Relaxed structures: Sr8Mg4In12Al15Cd

A second Cd atom was put on Al sites at different distances from the first, in Cd-doped Sr2MgIn3Al4. All runs used one cell of 40 atoms, in which the atoms and the lattice relaxed.

Sr8Mg4In12Al15Cd (I-4m2), relaxed in r2SCAN:
{"group": "I-4m2", "cell": {"a": 9.203, "c": 23.787}, "sites": [["Al", "2d", 0, 0.5, 0.75], ["Al", "4e", 0, 0, 0.2502], ["Al", "8h", 0.2498, 0.2502, 0.25], ["Al", "8i", 0, 0.2489, 0.0686], ["Al", "8i", 0, 0.2499, 0.5689], ["Cd", "2c", 0, 0.5, 0.25], ["In", "2a", 0, 0, 0], ["In", "2b", 0, 0, 0.5], ["In", "4f", 0, 0.5, 0.0002], ["In", "8i", 0, 0.2448, 0.1814], ["In", "8i", 0, 0.25, 0.6824], ["Mg", "8g", 0.2497, 0.2497, 0.5], ["Sr", "8i", 0, 0.2506, 0.3739], ["Sr", "8i", 0, 0.251, 0.8747]]}

Sr8Mg4In12Al15Cd (I-4m2), relaxed in PBEsol:
{"group": "I-4m2", "cell": {"a": 9.11, "c": 23.679}, "sites": [["Al", "2d", 0, 0.5, 0.75], ["Al", "4e", 0, 0, 0.2503], ["Al", "8h", 0.2499, 0.2501, 0.25], ["Al", "8i", 0, 0.249, 0.069], ["Al", "8i", 0, 0.2499, 0.5692], ["Cd", "2c", 0, 0.5, 0.25], ["In", "2a", 0, 0, 0], ["In", "2b", 0, 0, 0.5], ["In", "4f", 0, 0.5, 0.0002], ["In", "8i", 0, 0.245, 0.1812], ["In", "8i", 0, 0.2501, 0.682], ["Mg", "8g", 0.2497, 0.2497, 0.5], ["Sr", "8i", 0, 0.2506, 0.3739], ["Sr", "8i", 0, 0.2509, 0.8747]]}

Sr8Mg4In12Al15Cd (I-4m2), relaxed in r2SCAN+rVV10:
{"group": "I-4m2", "cell": {"a": 9.164, "c": 23.718}, "sites": [["Al", "2d", 0, 0.5, 0.75], ["Al", "4e", 0, 0, 0.2502], ["Al", "8h", 0.2498, 0.2502, 0.25], ["Al", "8i", 0, 0.2489, 0.0687], ["Al", "8i", 0, 0.2498, 0.569], ["Cd", "2c", 0, 0.5, 0.25], ["In", "2a", 0, 0, 0], ["In", "2b", 0, 0, 0.5], ["In", "4f", 0, 0.5, 0.0002], ["In", "8i", 0, 0.245, 0.1813], ["In", "8i", 0, 0.2501, 0.6823], ["Mg", "8g", 0.2497, 0.2497, 0.5], ["Sr", "8i", 0, 0.2507, 0.3738], ["Sr", "8i", 0, 0.251, 0.8746]]}

Sr4Mg2In6Al7Cd (C2), close pair, relaxed in r2SCAN:
{"group": "C2", "cell": {"a": 13.016, "b": 13.034, "c": 13.602, "beta": 118.56}, "sites": [["Al", "2b", 0, 0.4992, 0.5], ["Al", "2b", 0, 0.75, 0.5], ["Al", "4c", 0.0551, 0.8745, 0.8616], ["Al", "4c", 0.0557, 0.3754, 0.8621], ["Al", "4c", 0.1927, 0.6253, 0.1373], ["Al", "4c", 0.1942, 0.1249, 0.1389], ["Al", "4c", 0.2494, 0.2503, 0.4997], ["Al", "4c", 0.2499, 0.9997, 0.4998], ["Cd", "2b", 0, 0.0013, 0.5], ["Cd", "2b", 0, 0.2494, 0.5], ["In", "2a", 0, 0.2496, 0], ["In", "2a", 0, 0.7504, 0], ["In", "4c", 0.0585, 0.3774, 0.3626], ["In", "4c", 0.0589, 0.8726, 0.3632], ["In", "4c", 0.1922, 0.6248, 0.6346], ["In", "4c", 0.2003, 0.1251, 0.6395], ["In", "4c", 0.2495, 0, 0.9998], ["Mg", "2a", 0, 0.0004, 0], ["Mg", "2a", 0, 0.4996, 0], ["Mg", "4c", 0.25, 0.25, 0.0006], ["Sr", "4c", 0.0014, 0.1248, 0.2533], ["Sr", "4c", 0.0014, 0.6252, 0.7496], ["Sr", "4c", 0.248, 0.8746, 0.7479], ["Sr", "4c", 0.2485, 0.3754, 0.748]]}

Sr4Mg2In6Al7Cd (C2), close pair, relaxed in PBEsol:
{"group": "C2", "cell": {"a": 12.885, "b": 12.904, "c": 13.511, "beta": 118.47}, "sites": [["Al", "2b", 0, 0.4993, 0.5], ["Al", "2b", 0, 0.7499, 0.5], ["Al", "4c", 0.0549, 0.8746, 0.8611], ["Al", "4c", 0.0556, 0.3753, 0.8617], ["Al", "4c", 0.1933, 0.6253, 0.138], ["Al", "4c", 0.1945, 0.1249, 0.1395], ["Al", "4c", 0.2492, 0.2504, 0.4994], ["Al", "4c", 0.25, 0.9996, 0.4997], ["Cd", "2b", 0, 0.0009, 0.5], ["Cd", "2b", 0, 0.2497, 0.5], ["In", "2a", 0, 0.2496, 0], ["In", "2a", 0, 0.7503, 0], ["In", "4c", 0.0579, 0.3774, 0.362], ["In", "4c", 0.0586, 0.8725, 0.3627], ["In", "4c", 0.1925, 0.6248, 0.6353], ["In", "4c", 0.1999, 0.1252, 0.6395], ["In", "4c", 0.2495, 0.0001, 0.9997], ["Mg", "2a", 0, 0.0004, 0], ["Mg", "2a", 0, 0.4998, 0], ["Mg", "4c", 0.25, 0.25, 0.0005], ["Sr", "4c", 0.0012, 0.6251, 0.7496], ["Sr", "4c", 0.0013, 0.1249, 0.2532], ["Sr", "4c", 0.2482, 0.8746, 0.748], ["Sr", "4c", 0.2485, 0.3753, 0.7481]]}

Sr4Mg2In6Al7Cd (C2), close pair, relaxed in r2SCAN+rVV10:
{"group": "C2", "cell": {"a": 12.958, "b": 12.972, "c": 13.554, "beta": 118.53}, "sites": [["Al", "2b", 0, 0.4992, 0.5], ["Al", "2b", 0, 0.75, 0.5], ["Al", "4c", 0.0551, 0.8746, 0.8616], ["Al", "4c", 0.0557, 0.3753, 0.862], ["Al", "4c", 0.1928, 0.6252, 0.1374], ["Al", "4c", 0.1943, 0.1249, 0.1391], ["Al", "4c", 0.2493, 0.2503, 0.4997], ["Al", "4c", 0.2499, 0.9996, 0.4999], ["Cd", "2b", 0, 0.0014, 0.5], ["Cd", "2b", 0, 0.2492, 0.5], ["In", "2a", 0, 0.2496, 0], ["In", "2a", 0, 0.7503, 0], ["In", "4c", 0.0582, 0.3773, 0.3625], ["In", "4c", 0.0587, 0.8727, 0.3631], ["In", "4c", 0.1924, 0.6248, 0.6348], ["In", "4c", 0.2001, 0.1251, 0.6396], ["In", "4c", 0.2496, 0, 0.9998], ["Mg", "2a", 0, 0.0004, 0], ["Mg", "2a", 0, 0.4996, 0], ["Mg", "4c", 0.2499, 0.25, 0.0005], ["Sr", "4c", 0.0013, 0.6252, 0.7495], ["Sr", "4c", 0.0013, 0.1249, 0.2534], ["Sr", "4c", 0.2481, 0.8747, 0.7478], ["Sr", "4c", 0.2484, 0.3753, 0.7479]]}

Sr4Mg2In6Al7Cd (Amm2), middle pair, relaxed in r2SCAN:
{"group": "Amm2", "cell": {"a": 4.606, "b": 9.205, "c": 23.902}, "sites": [["Al", "2a", 0, 0, 0.9996], ["Al", "2b", 0.5, 0, 0.3187], ["Al", "2b", 0.5, 0, 0.8192], ["Al", "4d", 0, 0.2489, 0.1809], ["Al", "4e", 0.5, 0.2496, 0], ["Cd", "2a", 0, 0, 0.5004], ["In", "2a", 0, 0, 0.2501], ["In", "2a", 0, 0, 0.7499], ["In", "2b", 0.5, 0, 0.4303], ["In", "2b", 0.5, 0, 0.9323], ["In", "4d", 0, 0.2443, 0.0686], ["Mg", "4e", 0.5, 0.2493, 0.75], ["Sr", "2b", 0.5, 0, 0.1251], ["Sr", "2b", 0.5, 0, 0.6234], ["Sr", "4d", 0, 0.2496, 0.876]]}

Sr4Mg2In6Al7Cd (Amm2), middle pair, relaxed in PBEsol:
{"group": "Amm2", "cell": {"a": 4.556, "b": 9.116, "c": 23.774}, "sites": [["Al", "2a", 0, 0, 0.9997], ["Al", "2b", 0.5, 0, 0.319], ["Al", "2b", 0.5, 0, 0.8196], ["Al", "4d", 0, 0.2491, 0.1806], ["Al", "4e", 0.5, 0.2498, 0.9999], ["Cd", "2a", 0, 0, 0.5005], ["In", "2a", 0, 0, 0.25], ["In", "2a", 0, 0, 0.7499], ["In", "2b", 0.5, 0, 0.4302], ["In", "2b", 0.5, 0, 0.932], ["In", "4d", 0, 0.2446, 0.0688], ["Mg", "4e", 0.5, 0.2493, 0.75], ["Sr", "2b", 0.5, 0, 0.125], ["Sr", "2b", 0.5, 0, 0.6235], ["Sr", "4d", 0, 0.2497, 0.876]]}

Sr4Mg2In6Al7Cd (Amm2), middle pair, relaxed in r2SCAN+rVV10:
{"group": "Amm2", "cell": {"a": 4.585, "b": 9.162, "c": 23.832}, "sites": [["Al", "2a", 0, 0, 0.3188], ["Al", "2a", 0, 0, 0.8194], ["Al", "2b", 0.5, 0, 0.9997], ["Al", "4d", 0, 0.2498, 0], ["Al", "4e", 0.5, 0.249, 0.1808], ["Cd", "2b", 0.5, 0, 0.5004], ["In", "2a", 0, 0, 0.4302], ["In", "2a", 0, 0, 0.9322], ["In", "2b", 0.5, 0, 0.2501], ["In", "2b", 0.5, 0, 0.7499], ["In", "4e", 0.5, 0.2446, 0.0687], ["Mg", "4d", 0, 0.2493, 0.75], ["Sr", "2a", 0, 0, 0.125], ["Sr", "2a", 0, 0, 0.6234], ["Sr", "4e", 0.5, 0.2497, 0.876]]}

Sr4Mg2In6Al7Cd (P-42m), far pair, relaxed in r2SCAN:
{"group": "P-42m", "cell": {"a": 6.51, "c": 11.947}, "sites": [["Al", "1b", 0.5, 0.5, 0.5], ["Al", "2f", 0, 0.5, 0.5], ["Al", "4n", 0.2512, 0.2512, 0.1379], ["Cd", "1c", 0, 0, 0.5], ["In", "1a", 0, 0, 0], ["In", "1d", 0.5, 0.5, 0], ["In", "4n", 0.2547, 0.2547, 0.3627], ["Mg", "2e", 0, 0.5, 0], ["Sr", "4n", 0.2485, 0.2485, 0.7485]]}

Sr4Mg2In6Al7Cd (P-42m), far pair, relaxed in PBEsol:
{"group": "P-42m", "cell": {"a": 6.446, "c": 11.879}, "sites": [["Al", "1b", 0.5, 0.5, 0.5], ["Al", "2f", 0, 0.5, 0.5], ["Al", "4n", 0.251, 0.251, 0.1387], ["Cd", "1c", 0, 0, 0.5], ["In", "1a", 0, 0, 0], ["In", "1d", 0.5, 0.5, 0], ["In", "4n", 0.2544, 0.2544, 0.3624], ["Mg", "2e", 0, 0.5, 0], ["Sr", "4n", 0.2485, 0.2485, 0.7481]]}

Sr4Mg2In6Al7Cd (P-42m), far pair, relaxed in r2SCAN+rVV10:
{"group": "P-42m", "cell": {"a": 6.48, "c": 11.911}, "sites": [["Al", "1b", 0.5, 0.5, 0.5], ["Al", "2f", 0, 0.5, 0.5], ["Al", "4n", 0.2511, 0.2511, 0.1381], ["Cd", "1c", 0, 0, 0.5], ["In", "1a", 0, 0, 0], ["In", "1d", 0.5, 0.5, 0], ["In", "4n", 0.2546, 0.2546, 0.3625], ["Mg", "2e", 0, 0.5, 0], ["Sr", "4n", 0.2485, 0.2485, 0.7483]]}
